Computed properties of Pb2OS (R-3m)

Pb2OS was derived from Ba2OS (R-3m; itself made from BaO by substitution) by replacing Ba by Pb.

Structure relaxed by PBEsol in the program VASP. Relaxed separately: the machine-learned potential MACE-MPA-0 and LDA (GPAW).

Computing times, on virtual CPUs of a shared server
Method | k-points | One run
PBEsol (VASP) | 10×10×10 | not given
LDA (GPAW) | 10×10×10 | 3.4 min on 8 CPUs
r2SCAN+rVV10 (VASP) | 10×10×10 | not given
MACE-MPA-0 | n/a | under 1 s on 1 CPU
One run is the wall time to compute the 4-atom cell from scratch, at fixed geometry with those k-points, plus any analysis of its bands, orbitals and charges, which differs between methods.

A machine-learned potential finds that this structure, once disturbed, distorts and gains at least 55 meV per atom. The density of states is a broadened average over interpolated bands, and can be 20% or more from the value at the Fermi level itself. The formation energy's elemental references include the S8 molecule.

data_Pb2OS
_symmetry_space_group_name_H-M 'R-3m'
_symmetry_Int_Tables_number 166
_cell_length_a 3.899
_cell_length_b 3.899
_cell_length_c 19.204
_cell_angle_alpha 90
_cell_angle_beta 90
_cell_angle_gamma 120
loop_
_atom_site_label
_atom_site_fract_x
_atom_site_fract_y
_atom_site_fract_z
O1 0 0 0.5
S1 0 0 0
Pb1 0 0 0.2378

Property | PBEsol | MACE-MPA-0 | LDA
Formation energy (eV/atom) | −0.731 | −0.736 | −0.827
Volume per atom (Å³) | 21.07 | 22.23 | 20.36
Bulk modulus (GPa) | n/a | 70 | n/a
Density of states at E_F (states/eV per atom) | 0.02 | n/a | 0.02
Shear modulus (GPa) | n/a | 9 | n/a
Debye temperature from elasticity (K) | n/a | 125 | n/a

It has no band gap in PBEsol, and the states at the Fermi level are mainly Pb s, O p and S p. Local-orbital WC in the program SIESTA disagrees on the Debye temperature from elasticity, giving 235 K.

At 0 K, local-orbital WC in the program SIESTA finds no imaginary vibration at the zone centre, though MACE-MPA-0 finds it unstable, with imaginary vibration at the zone centre (down to 124i cm⁻¹).